Relaxed structures: Ta3W2C5

Films of Ta3W2C5 were cut with (001) or (010) faces. Each has the bulk's composition, and bare surfaces. Indices refer to the conventional cell of the ordered crystal (Immm). On the cubic axes of the simpler crystal in which Ta and W aren't told apart, (001) is of the type {110} and (010) is of the type {100}. The in-plane lattice was held at the bulk's, and all atoms relaxed.

Ta3W2C5 (Immm), relaxed in r2SCAN:
{"group": "Immm", "cell": {"a": 3.126, "b": 4.428, "c": 15.615}, "sites": [["C", "2d", 0, 0.5, 0], ["C", "4j", 0, 0.5, 0.2019], ["C", "4j", 0, 0.5, 0.399], ["Ta", "2a", 0, 0, 0], ["Ta", "4i", 0, 0, 0.3985], ["W", "4i", 0, 0, 0.1999]]}

Ta3W2C5 (Immm), relaxed in PBEsol:
{"group": "Immm", "cell": {"a": 3.112, "b": 4.405, "c": 15.54}, "sites": [["C", "2d", 0, 0.5, 0], ["C", "4j", 0, 0.5, 0.2023], ["C", "4j", 0, 0.5, 0.3989], ["Ta", "2a", 0, 0, 0], ["Ta", "4i", 0, 0, 0.3986], ["W", "4i", 0, 0, 0.1993]]}

The (001) surface of Ta3W2C5 (Immm), 15.5 Å film, relaxed in r2SCAN:
20
Lattice="4.4271 0 0 0 3.1264 0 0 0 27.0558" pbc="T T F"
C 0 1.563 6.439
W 2.214 1.563 6.71
Ta 0 0 7.906
C 2.214 0 8.019
C 0 1.563 9.644
Ta 2.214 1.563 9.602
Ta 0 0 11.241
C 2.214 0 11.184
C 0 1.563 12.773
W 2.214 1.563 12.784
W 0 0 14.271
C 2.214 0 14.283
Ta 2.214 1.563 15.815
C 0 1.563 15.872
C 2.214 0 17.412
Ta 0 0 17.454
C 0 1.563 19.037
Ta 2.214 1.563 19.15
W 0 0 20.346
C 2.214 0 20.617

The (001) surface of Ta3W2C5 (Immm), 15.5 Å film, relaxed in PBEsol:
20
Lattice="4.4046 0 0 0 3.1117 0 0 0 27.0558" pbc="T T F"
C 0 1.556 6.464
W 2.202 1.556 6.739
Ta 0 0 7.959
C 2.202 0 8.051
Ta 2.202 1.556 9.63
C 0 1.556 9.656
C 2.202 0 11.198
Ta 0 0 11.251
C 0 1.556 12.786
W 2.202 1.556 12.77
W 0 0 14.286
C 2.202 0 14.27
Ta 2.202 1.556 15.805
C 0 1.556 15.858
Ta 0 0 17.425
C 2.202 0 17.4
C 0 1.556 19.005
Ta 2.202 1.556 19.097
W 0 0 20.317
C 2.202 0 20.592

The (010) surface of Ta3W2C5 (Immm), 8.8 Å film, relaxed in r2SCAN:
40
Lattice="15.6127 0 0 0 3.1264 0 0 0 19.6069" pbc="T T F"
C 3.171 0 6.21
C 12.442 0 6.21
C 0 0 6.393
C 6.224 0 6.489
C 9.389 0 6.489
Ta 1.617 1.563 6.513
Ta 13.996 1.563 6.513
W 4.628 1.563 6.65
Ta 7.806 1.563 6.656
W 10.985 1.563 6.65
W 3.164 0 8.494
W 12.448 0 8.494
C 1.589 1.563 8.593
C 14.024 1.563 8.593
Ta 0 0 8.709
C 7.806 1.563 8.719
Ta 6.196 0 8.79
Ta 9.417 0 8.79
C 4.647 1.563 8.751
C 10.966 1.563 8.751
Ta 1.61 1.563 10.817
Ta 14.002 1.563 10.817
C 0 0 10.888
C 3.159 0 10.856
C 12.453 0 10.856
Ta 7.806 1.563 10.898
C 6.217 0 11.014
C 9.395 0 11.014
W 4.642 1.563 11.113
W 10.971 1.563 11.113
Ta 0 0 12.951
W 3.178 0 12.956
W 12.434 0 12.956
Ta 6.19 0 13.094
Ta 9.423 0 13.094
C 1.582 1.563 13.118
C 14.03 1.563 13.118
C 7.806 1.563 13.214
C 4.635 1.563 13.397
C 10.977 1.563 13.397

The (010) surface of Ta3W2C5 (Immm), 8.8 Å film, relaxed in PBEsol:
40
Lattice="15.5399 0 0 0 3.1117 0 0 0 19.6069" pbc="T T F"
C 3.16 0 6.284
C 12.38 0 6.284
C 0 0 6.411
C 6.193 0 6.485
C 9.347 0 6.485
Ta 1.611 1.556 6.543
Ta 13.929 1.556 6.543
W 4.633 1.556 6.67
Ta 7.77 1.556 6.652
W 10.907 1.556 6.67
W 3.121 0 8.547
W 12.419 0 8.547
C 1.573 1.556 8.62
C 13.966 1.556 8.62
Ta 0 0 8.712
C 4.616 1.556 8.746
C 7.77 1.556 8.719
C 10.924 1.556 8.746
Ta 6.176 0 8.784
Ta 9.364 0 8.784
Ta 1.594 1.556 10.823
Ta 13.946 1.556 10.823
C 0 0 10.888
C 3.154 0 10.86
C 12.386 0 10.86
Ta 7.77 1.556 10.895
C 6.197 0 10.987
C 9.343 0 10.987
W 4.649 1.556 11.06
W 10.89 1.556 11.06
W 3.137 0 12.937
W 12.403 0 12.937
Ta 0 0 12.955
Ta 6.159 0 13.064
Ta 9.381 0 13.064
C 1.577 1.556 13.122
C 13.963 1.556 13.122
C 7.77 1.556 13.196
C 4.61 1.556 13.323
C 10.93 1.556 13.323
